Relaxed structures: FeCoB2

A uniaxial stress strained FeCoB2 along [001]. Positive strain is tensile. Indices refer to the conventional cell of the ordered crystal (P21/m). The atoms and the rest of the lattice relaxed, so that the only stress is the imposed one.

FeCoB2 (P21/m), spin-polarized, relaxed in PBEsol (GPAW):
{"group": "P2_1/m", "cell": {"a": 3.93, "b": 3.005, "c": 5.206, "beta": 90.7}, "sites": [["B", "2e", 0.1195, 0.75, 0.0373], ["B", "2e", 0.3767, 0.75, 0.532], ["Co", "2e", 0.1236, 0.25, 0.3226], ["Fe", "2e", 0.3748, 0.25, 0.8221]]}

FeCoB2 (P21/m), +1.5% uniaxial strain along [001], spin-polarized, relaxed in PBEsol (GPAW):
{"group": "P2_1/m", "cell": {"a": 3.917, "b": 2.986, "c": 5.284, "beta": 90.71}, "sites": [["B", "2e", 0.1196, 0.75, 0.0368], ["B", "2e", 0.3766, 0.75, 0.532], ["Co", "2e", 0.1223, 0.25, 0.3221], ["Fe", "2e", 0.3762, 0.25, 0.8212]]}

FeCoB2 (P21/m), +3% uniaxial strain along [001], spin-polarized, relaxed in PBEsol (GPAW):
{"group": "P2_1/m", "cell": {"a": 3.905, "b": 2.967, "c": 5.362, "beta": 90.71}, "sites": [["B", "2e", 0.1198, 0.75, 0.0363], ["B", "2e", 0.3764, 0.75, 0.532], ["Co", "2e", 0.1213, 0.25, 0.3219], ["Fe", "2e", 0.3775, 0.25, 0.8206]]}

FeCoB2 (P21/m), +4.5% uniaxial strain along [001], spin-polarized, relaxed in PBEsol (GPAW):
{"group": "P2_1/m", "cell": {"a": 3.893, "b": 2.948, "c": 5.44, "beta": 90.7}, "sites": [["B", "2e", 0.1202, 0.75, 0.0359], ["B", "2e", 0.3761, 0.75, 0.5321], ["Co", "2e", 0.1205, 0.25, 0.3219], ["Fe", "2e", 0.3784, 0.25, 0.8202]]}

FeCoB2 (P21/m), +4.5% uniaxial strain along [001], other dimensions held, spin-polarized, relaxed in PBEsol (GPAW):
{"group": "P2_1/m", "cell": {"a": 3.93, "b": 3.005, "c": 5.44, "beta": 90.73}, "sites": [["B", "2e", 0.1187, 0.75, 0.036], ["B", "2e", 0.3774, 0.75, 0.5316], ["Co", "2e", 0.1209, 0.25, 0.3215], ["Fe", "2e", 0.3779, 0.25, 0.8204]]}
